Computed properties of Ca3Hf3Ge2C2 (P-4m2)

Ca3Hf3Ge2C2 was derived from Ca3Hf3Sn2C2 (P-4m2; itself made from Lu3SnC by substitution) by replacing Sn by Ge.

How was it computed?
We optimised the atoms and lattice with plane-wave r2SCAN in VASP, keeping the symmetry. For comparison we relaxed it with PBEsol (VASP) and the machine-learned potential PET-MAD-S 1.6.

Computing times, on virtual CPUs of a shared Intel Xeon server
Method | k-points | One run
r2SCAN (VASP) | 7×7×4 | 4.2 min on 2 CPUs
PBEsol (VASP) | 7×7×4 | 3.9 min on 1 CPU
SCAN (VASP) | 7×7×4 | 11 min on 1 CPU
PET-MAD-S 1.6 | n/a | under 1 s on 1 CPU
One run is the wall time to compute the 10-atom cell from scratch, at fixed geometry with those k-points, plus any analysis of its bands, orbitals and charges, which differs between methods.

A machine-learned potential finds that this structure, once disturbed, distorts and gains at least 75 meV per atom. The formation energy's elemental references include diamond-cubic C. The density of states is a broadened average over interpolated bands, and can be 20% or more from the value at the Fermi level itself.

Where are the atoms?
The crystal is tetragonal (P-4m2). Its primitive cell in POSCAR format:
Ca3Hf3Ge2C2
1.0
4.6057 0 0
0 4.6057 0
0 0 9.2308
C Ca Ge Hf
2 3 2 3
Direct
0.5 0.5 0.2343
0.5 0.5 0.7657
0 0.5 0.2606
0.5 0 0.7394
0.5 0.5 0.5
0 0 0
0 0 0.5
0.5 0 0.2321
0.5 0.5 0
0 0.5 0.7679

What is known of its stability?
At 0 K, PET-MAD-S 1.6 finds it unstable, with imaginary vibration in a supercell of 40 atoms (down to 78i cm⁻¹).

What does the calculation predict?
Method | Formation energy (eV/atom) | Volume per atom (Å³) | Bulk modulus (GPa) | Density of states at E_F (states/eV per atom)
r2SCAN | −0.347 | 19.58 | n/a | 0.46
PBEsol | −0.292 | 19.13 | n/a | 0.48
PET-MAD-S 1.6 | −0.349 | 19.50 | 94 | n/a

It has no band gap in r2SCAN, and the states at the Fermi level are mainly Hf d.